Tetragonal ScHfZn4 from first principles

ScHfZn4 was built from ScHfAu4 (P4/mmm) by replacing Au by Zn.

We optimised the atoms and lattice with plane-wave r2SCAN, keeping the symmetry. For comparison we relaxed it with the hybrid HSE06.

Computing times, on virtual CPUs of a shared AMD EPYC server
Method | k-points | One run
r2SCAN | 11×11×4 | 45 s on 1 CPU
r2SCAN+SOC | 11×11×4 | 60 s on 1 CPU
HSE06 | 9×9×3 | 26 s on 4 CPUs
One run is the wall time to compute the 6-atom cell from scratch, at fixed geometry with those k-points, plus any analysis of its bands, orbitals and charges, which differs between methods.

The cell's proportions changed by 50% as it relaxed. The plasma energy is the unscreened one, from the bands' slopes on the Fermi surface, which was sampled on a fine grid of its own, and not on the k-mesh. It is not the plasmon's energy, which is shifted by transitions between bands. Among metals that have been measured, Drude fits to optical data mostly come within 10% of such values for simple and noble metals. They are up to about 40% lower for transition metals and their compounds, and lower still for strongly correlated ones. The mean over directions is a root mean square. Spin-orbit coupling can matter with Hf: in tests on metals with 5d elements, it lowered the plasma energy by 5% typically and 17% at most. The resistivity is only the part that phonons cause in a perfect, ordered crystal, by the Boltzmann equation with harmonic phonons and no thermal expansion. In tests, half of 74 compounds measured 1.1 to 2 times r2SCAN's value, or 1.2 to 2.1 times PBEsol's, in part from their defects. A quarter measured more, carbides often several times as much, and a few about a third less than was computed. Spin-orbit coupling is left out, and can matter with Hf: in tests with Ta, W, Re, Ir and Pt, leaving it out put the resistivity 4 to 36% low. The mean over directions is the inverse of the mean conductivity, and is near a polycrystal's value. HSE06 tends to make a metal's bands too wide and its moments too large, so a GGA is often nearer to measurement.

The crystal is tetragonal (P4/mmm). Its primitive cell in POSCAR format:
ScHfZn4
1.0
3.0086 0 0
0 3.0086 0
0 0 10.9775
Sc Hf Zn
1 1 4
Direct
0 0 0
0.5 0.5 0.5
0 0 0.3221
0 0 0.6779
0.5 0.5 0.181
0.5 0.5 0.819

At 0 K, r2SCAN finds no imaginary vibration in a supercell of 192 atoms.

Property | r2SCAN | HSE06
Formation energy (eV/atom) | −0.220 | −0.203
Volume per atom (Å³) | 16.56 | 17.11
Resistivity from phonons at 300 K (mean over directions), in μΩ cm | 17.7 | n/a
Drude plasma energy (mean over directions), in eV | 5.51 | n/a

It has no band gap in r2SCAN, and the states at the Fermi level are mainly Sc d and Hf d. It has none in HSE06 either.